Relaxed structures: Ga2AsSb

In Ga2AsSb, every Ga atom was replaced by Al or In. Each began in the structure of Ga2AsSb, and the atoms and the lattice relaxed within its symmetry.

Al2AsSb (R3m), held on the lattice of Ga2AsSb, relaxed in PBEsol (VASP):
{"group": "R3m", "cell": {"a": 4.17, "c": 40.811}, "sites": [["Al", "3a", 0, 0, 0.25], ["Al", "3a", 0, 0, 0.5055], ["Al", "3a", 0, 0, 0.7501], ["Al", "3a", 0, 0, 0.9946], ["As", "3a", 0, 0, 0.3101], ["As", "3a", 0, 0, 0.5655], ["Sb", "3a", 0, 0, 0.0594], ["Sb", "3a", 0, 0, 0.8147]]}
